Crystal record: Nb10Pb7 (P-31m)

Nb10Pb7 was built from Nb10Ge7 (P-31m) by replacing Ge by Pb.

How was it computed?
Our DFT code relaxed the cell in r2SCAN, with our DFT code's soft PAW datasets, plane waves to 500 eV, Gaussian smearing of 0.1 eV. A copy was also relaxed with the hybrid HSE06 (our DFT code) and PBEsol (our DFT code).

Computing times, on virtual CPUs of a shared AMD EPYC server
Method | k-points | One run
r2SCAN (our DFT code) | 5×5×6 | 80 s on 1 CPU
PBEsol (our DFT code) | 5×5×6 | 78 s on 1 CPU
r2SCAN+SOC (our DFT code) | 5×5×6 | 77 s on 6 CPUs
TM (VASP) | 5×5×6 | not given
SCAN+rVV10 (VASP) | 5×5×6 | not given
HSE06 (our DFT code) | 5×5×6 | 51 s on 16 CPUs
One run is the wall time to compute the 17-atom cell from scratch, at fixed geometry with those k-points, plus any analysis of its bands, orbitals and charges, which differs between methods.

HSE06 tends to make a metal's bands too wide and its moments too large, so a GGA is often nearer to measurement. The density of states is a broadened average over interpolated bands, and can be 20% or more from the value at the Fermi level itself.

Where are the atoms?
Trigonal, P-31m (No. 162), with a = 8.274 Å, c = 6.081 Å
Pb 1a (0, 0, 0), 6k (0, 0.5960, 0.235)
Nb 2c (1/3, 2/3, 0), 2d (1/3, 2/3, 1/2), 6k (0, 0.2370, 0.337)

What does the calculation predict?
Property | Method and value
Formation energy (eV/atom) | r2SCAN gives 0.218, HSE06 gives 0.198, PBEsol gives 0.262
Volume per atom (Å³) | r2SCAN gives 21.20, HSE06 gives 20.82, PBEsol gives 20.62
Bulk modulus (GPa) | r2SCAN gives 111, HSE06 gives 118, PBEsol gives 116
Density of states within 0.4 eV of E_F (states/eV per atom) | r2SCAN gives 0.60, HSE06 gives 0.48, PBEsol gives 0.66
Shear modulus (GPa) | r2SCAN gives 43, HSE06 gives 50, PBEsol gives 46
Debye temperature from elasticity (K) | r2SCAN gives 239, HSE06 gives 255, PBEsol gives 245

It has no band gap in r2SCAN, and the states at the Fermi level are mainly Nb d. It has none in HSE06 either.

What is known of its stability?
At 0 K, PBEsol finds no imaginary vibration at the zone centre. In r2SCAN it is unstable against its elements.